Relaxed structures: SrGa2Al

In SrGa2Al, one Al atom in 8 was replaced by Si or Sn. All runs used one cell of 32 atoms, in which the atoms and the lattice relaxed.

SrGa2Al (Pnma), relaxed in HSE06:
{"group": "Pnma", "cell": {"a": 7.628, "b": 4.201, "c": 11.534}, "sites": [["Al", "4c", 0.1349, 0.75, 0.4394], ["Ga", "4c", 0.0412, 0.75, 0.6579], ["Ga", "4c", 0.2027, 0.75, 0.8519], ["Sr", "4c", 0.127, 0.75, 0.1364]]}

Si substituting for Al in SrGa2Al (Pnma), 1 in 8, relaxed in r2SCAN:
32
Lattice="0 -8.3759 0 7.5715 -4.1879 -0.0043 -0.0065 4.1879 11.4425" pbc="T T T"
Al 2.695 -9.392 0.723
Al 2.695 -5.266 0.723
Sr 6.605 -9.426 1.556
Sr 6.605 -5.232 1.556
Ga 1.507 -7.329 1.72
Ga 1.508 -3.141 1.665
Ga 4.086 -3.141 1.702
Ga 4.087 -7.329 1.81
Ga 0.33 -3.141 3.921
Ga 0.298 1.047 3.936
Ga 5.325 -7.329 4.019
Ga 5.304 -3.141 3.972
Sr 2.827 -5.237 4.157
Sr 2.827 -1.045 4.157
Al 6.554 -9.417 5.004
Al 6.554 -5.24 5.004
Al 1.038 -3.141 6.433
Al 1.01 1.047 6.437
Sr 4.751 -7.329 7.29
Sr 4.737 -3.141 7.262
Ga 2.268 -5.248 7.42
Ga 2.268 -1.034 7.42
Ga 7.263 -9.408 7.514
Ga 7.263 -5.25 7.514
Ga 3.459 -5.255 9.681
Ga 3.459 -1.027 9.681
Ga 6.05 -5.237 9.758
Ga 6.05 -1.045 9.758
Sr 0.95 -3.141 9.883
Sr 0.948 1.047 9.885
Si 4.909 1.047 10.68
Al 4.814 -3.141 10.773

Si substituting for Al in SrGa2Al (Pnma), 1 in 8, relaxed in PBEsol:
32
Lattice="0 -8.3087 0 7.5049 -4.1544 -0.0084 -0.0126 4.1544 11.3726" pbc="T T T"
Al 2.673 -9.321 0.701
Al 2.673 -5.219 0.701
Sr 6.525 -9.353 1.547
Sr 6.525 -5.187 1.547
Ga 1.46 -3.116 1.636
Ga 1.464 -7.27 1.687
Ga 4.037 -3.116 1.709
Ga 4.04 -7.27 1.811
Ga 0.313 -3.116 3.878
Ga 0.285 1.039 3.892
Ga 5.244 -7.27 4.016
Ga 5.225 -3.116 3.965
Sr 2.782 -5.195 4.122
Sr 2.782 -1.037 4.122
Al 6.491 -9.344 4.986
Al 6.491 -5.197 4.986
Al 1.028 -3.116 6.378
Al 0.996 1.039 6.383
Sr 4.711 -3.116 7.223
Sr 4.724 -7.27 7.252
Ga 2.275 -5.206 7.35
Ga 2.275 -1.026 7.35
Ga 7.204 -9.332 7.485
Ga 7.204 -5.208 7.485
Ga 3.437 -5.215 9.601
Ga 3.437 -1.017 9.601
Ga 6.024 -5.198 9.719
Ga 6.024 -1.033 9.719
Sr 0.961 -3.116 9.819
Sr 0.954 1.039 9.819
Si 4.846 1.039 10.626
Al 4.769 -3.116 10.712

Si substituting for Al in SrGa2Al (Pnma), 1 in 8, relaxed in HSE06:
32
Lattice="0 -8.4065 0 7.6095 -4.2033 -0.0032 -0.0049 4.2033 11.4805" pbc="T T T"
Al 2.694 -9.426 0.718
Al 2.694 -5.285 0.718
Sr 6.639 -9.459 1.567
Sr 6.639 -5.253 1.567
Ga 1.514 -7.356 1.722
Ga 1.516 -3.152 1.666
Ga 4.108 -3.152 1.703
Ga 4.107 -7.356 1.818
Ga 0.332 -3.152 3.934
Ga 5.351 -7.356 4.039
Ga 5.33 -3.152 3.986
Ga 0.298 1.051 3.95
Sr 2.84 -5.256 4.168
Sr 2.84 -1.049 4.168
Al 6.574 -9.451 5.028
Al 6.574 -5.261 5.028
Al 1.061 -3.152 6.449
Al 1.027 1.051 6.454
Sr 4.779 -7.356 7.315
Sr 4.763 -3.152 7.283
Ga 2.282 -5.269 7.438
Ga 2.282 -1.036 7.438
Ga 7.3 -9.439 7.542
Ga 7.3 -5.272 7.542
Ga 3.478 -5.28 9.713
Ga 3.478 -1.025 9.713
Ga 6.083 -5.259 9.8
Ga 6.083 -1.046 9.8
Sr 0.961 -3.152 9.915
Sr 0.954 1.051 9.916
Si 4.931 1.051 10.721
Al 4.86 -3.152 10.818

Sn substituting for Al in SrGa2Al (Pnma), 1 in 8, relaxed in r2SCAN:
32
Lattice="0 -8.4501 0 7.5849 -4.225 -0.0101 -0.0152 4.225 11.5182" pbc="T T T"
Al 2.702 -9.467 0.726
Al 2.702 -5.32 0.726
Sr 6.618 -9.493 1.579
Sr 6.618 -5.294 1.579
Ga 1.494 -7.394 1.721
Ga 1.508 -3.169 1.689
Ga 4.085 -7.394 1.825
Ga 4.042 -3.169 1.878
Ga 5.318 -7.394 4.048
Ga 0.315 -3.169 3.953
Ga 0.301 1.056 3.962
Ga 5.317 -3.169 4.054
Sr 2.818 -5.292 4.188
Sr 2.818 -1.046 4.188
Al 6.55 -9.499 5.026
Al 6.55 -5.288 5.026
Al 1.034 -3.169 6.469
Al 1.031 1.056 6.47
Sr 4.757 -7.394 7.309
Sr 4.742 -3.169 7.293
Ga 7.277 -9.51 7.527
Ga 2.267 -5.281 7.45
Ga 7.277 -5.278 7.527
Ga 2.267 -1.057 7.45
Ga 3.444 -5.187 9.709
Ga 3.444 -1.151 9.709
Ga 6.089 -5.143 9.761
Ga 6.089 -1.195 9.761
Sr 0.904 -3.169 9.941
Sr 1.029 1.056 9.938
Sn 4.911 1.056 10.792
Al 4.796 -3.169 10.854

Sn substituting for Al in SrGa2Al (Pnma), 1 in 8, relaxed in PBEsol:
32
Lattice="0 -8.386 0 7.5131 -4.193 -0.0154 -0.0232 4.193 11.4474" pbc="T T T"
Al 2.671 -9.399 0.703
Al 2.671 -5.276 0.703
Sr 6.53 -9.422 1.57
Sr 6.53 -5.253 1.57
Ga 1.445 -7.338 1.686
Ga 1.454 -3.145 1.651
Ga 4.029 -7.338 1.836
Ga 3.986 -3.145 1.877
Ga 0.3 -3.145 3.908
Ga 0.286 1.048 3.916
Ga 5.234 -7.338 4.046
Ga 5.234 -3.145 4.048
Sr 2.77 -5.251 4.154
Sr 2.77 -1.039 4.154
Al 6.485 -9.428 5.004
Al 6.485 -5.247 5.004
Al 1.025 -3.145 6.415
Al 1.018 1.048 6.415
Sr 4.726 -7.338 7.27
Sr 4.715 -3.145 7.253
Ga 2.274 -5.241 7.378
Ga 2.274 -1.048 7.378
Ga 7.215 -9.436 7.496
Ga 7.215 -5.239 7.496
Ga 3.417 -5.141 9.628
Ga 3.417 -1.149 9.628
Ga 6.059 -5.095 9.722
Ga 6.059 -1.195 9.722
Sr 0.901 -3.145 9.877
Sr 1.044 1.048 9.866
Sn 4.859 1.048 10.731
Al 4.74 -3.145 10.807

Sn substituting for Al in SrGa2Al (Pnma), 1 in 8, relaxed in HSE06:
32
Lattice="0 -8.4794 0 7.6223 -4.2397 -0.009 -0.0135 4.2397 11.5575" pbc="T T T"
Al 2.7 -9.499 0.72
Al 2.7 -5.34 0.72
Sr 6.65 -9.525 1.589
Sr 6.65 -5.314 1.589
Ga 1.499 -7.419 1.722
Ga 1.516 -3.18 1.687
Ga 4.104 -7.419 1.836
Ga 4.063 -3.18 1.88
Ga 0.317 -3.18 3.965
Ga 0.302 1.06 3.977
Ga 5.343 -7.419 4.069
Ga 5.343 -3.18 4.072
Sr 2.831 -5.31 4.201
Sr 2.831 -1.05 4.201
Al 6.569 -9.531 5.05
Al 6.569 -5.308 5.05
Al 1.056 -3.18 6.485
Al 1.052 1.06 6.487
Sr 4.784 -7.419 7.335
Sr 4.769 -3.18 7.316
Ga 2.282 -5.299 7.471
Ga 2.282 -1.06 7.471
Ga 7.315 -9.542 7.555
Ga 7.315 -5.297 7.555
Ga 3.465 -5.204 9.742
Ga 3.465 -1.156 9.742
Ga 6.122 -5.164 9.805
Ga 6.122 -1.195 9.805
Sr 0.91 -3.18 9.974
Sr 1.04 1.06 9.969
Sn 4.934 1.06 10.831
Al 4.839 -3.18 10.905
